Computed properties of CsSnClIBr (Pmmm)

CsSnClIBr was derived from CsPbClI2 (P21/m; itself made from CsPbI2Br by substitution) by replacing Pb by Sn, then making a 1 + 1 superlattice of I and Br (010) planes (on the ordered crystal's own axes).

How was it computed?
We optimised the atoms and lattice with plane-wave PBEsol in VASP, keeping the symmetry. We then ran the hybrid HSE06@PBE (GPAW) on the result. For comparison we relaxed it with the machine-learned potential SevenNet-l3i5.

Computing times, on virtual CPUs of a shared server
Method | k-points | One run
PBEsol (VASP) | 6×3×2 | not given
r2SCAN (VASP) | 6×3×2 | not given
HSE06@PBE (GPAW) | 3×2×1 | 72 s on 2 CPUs
SevenNet-l3i5 | n/a | under 1 s on 1 CPU
One run is the wall time to compute the 10-atom cell from scratch, at fixed geometry with those k-points, plus any analysis of its bands, orbitals and charges, which differs between methods.

A machine-learned potential finds that this structure, once disturbed, distorts and gains at least 43 meV per atom. The HSE06@PBE k-mesh misses a band edge, which was reached by a step of 0.09 eV along the PBEsol bands. Spin-orbit coupling is left out of the properties listed below, though the crystal holds I. The formation energy's elemental references include the Br2 molecule and the I2 molecule.

Where are the atoms?
data_CsSnClIBr
_symmetry_space_group_name_H-M 'Pmmm'
_symmetry_Int_Tables_number 47
_cell_length_a 4.386
_cell_length_b 8.033
_cell_length_c 10.898
_cell_angle_alpha 90
_cell_angle_beta 90
_cell_angle_gamma 90
loop_
_atom_site_label
_atom_site_fract_x
_atom_site_fract_y
_atom_site_fract_z
Cl1 0.5 0 0.2483
Br1 0 0.264 0
I1 0 0.2764 0.5
Cs1 0.5 0.5 0.2343
Sn1 0.5 0 0
Sn2 0.5 0 0.5

What is known of its stability?
At 0 K, PBEsol finds it unstable, with imaginary vibration at the zone centre (down to 62i cm⁻¹).

What does the calculation predict?
Method | Band gap (eV) | Formation energy (eV/atom) | Volume per atom (Å³) | Harmonic-mean electron mass (m_e)
PBEsol | 1.29 | −1.266 | 38.39 | 0.690
HSE06@PBE | 1.95 | n/a | n/a | n/a
SevenNet-l3i5 | n/a | −1.257 | 41.35 | n/a

In PBEsol the gap is indirect; the valence edge is mainly I p and Sn s; the conduction edge is mainly Sn p.